Cubic KAg3ZrS4 from first principles

KAg3ZrS4 was derived from KAg3ZrSe4 (P-43m) by replacing Se by S.

Method
r2SCAN: meta-GGA DFT (VASP), gave the structure
G0W0@HSE06: many-body GW (VASP), at the r2SCAN geometry
PBEsol: plane-wave DFT (VASP), relaxed for itself

Computing times, on virtual CPUs of a shared Intel Xeon server
Method | k-points | One run
r2SCAN (VASP) | 4×4×4 | not given
r2SCAN (GPAW) | 4×4×4 | 2.9 min on 6 CPUs
PBEsol (VASP) | 4×4×4 | not given
MS-PBEl (VASP) | 4×4×4 | not given
LAK (VASP) | 4×4×4 | not given
HSE06 (VASP) | 3×3×3 | not given
G0W0@HSE06 (VASP) | 2×2×2 | not given
evGW0@PBEsol (VASP) | 2×2×2 | not given
G0W0+BSE (VASP) | 4×4×4 | not given
One run is the wall time to compute the 9-atom cell from scratch, at fixed geometry with those k-points, plus any analysis of its bands, orbitals and charges, which differs between methods. Semilocal runs correct the energies, forces and stresses of HSE06 (VASP) for a coarse k-mesh, and a single run's time leaves them out. The time of a method with +BSE in its name includes its semilocal bands and screening, but not the run whose gap it borrows.

The G0W0@HSE06 gap is rough, as its basis and k-mesh aren't fully converged. The formation energy's elemental references include the S8 molecule.

Properties
Property | r2SCAN | G0W0@HSE06 | PBEsol
Band gap (eV) | 1.70 | 2.77 | 1.32
Formation energy (eV/atom) | −0.932 | n/a | −0.795
Volume per atom (Å³) | 27.34 | n/a | 26.10
Mean static permittivity | n/a | n/a | 6.3
Bulk modulus (GPa) | 35 | n/a | 39
Harmonic-mean electron mass (m_e) | 0.344 | n/a | 0.314

In r2SCAN the gap is indirect; the valence edge is mainly S p and Ag d; the conduction edge is mainly Ag s and S s. The self-consistent evGW0@PBEsol in the program VASP gives a band gap of 2.40 eV. Excitons were added by the Bethe-Salpeter equation (G0W0+BSE, in VASP), on r2SCAN bands moved rigidly to the gap of G0W0@HSE06. The equation's k-mesh and limited bands can put its refractive index 5% off, or 10% near the absorption edge. Too narrow a borrowed gap puts the excitons too low by as much, and an index too high. In G0W0+BSE, the mean refractive index at 589 nm is 2.36.

Stability
At 0 K, PBEsol finds no imaginary vibration at the zone centre, though the machine-learned potential MACE-MPA-0+D3(BJ) finds a vibration that is very soft or unstable.

Structure
The crystal is cubic (P-43m). Its primitive cell in extended XYZ format, in Å:
9
Lattice="6.2665 0 0 0 6.2665 0 0 0 6.2665" pbc="T T T"
K 0 0 0
S 1.74 1.74 1.74
S 1.74 4.526 4.526
S 4.526 4.526 1.74
S 4.526 1.74 4.526
Zr 3.133 3.133 3.133
Ag 0 3.133 3.133
Ag 3.133 0 3.133
Ag 3.133 3.133 0

K has 4 S at 3.01 Å.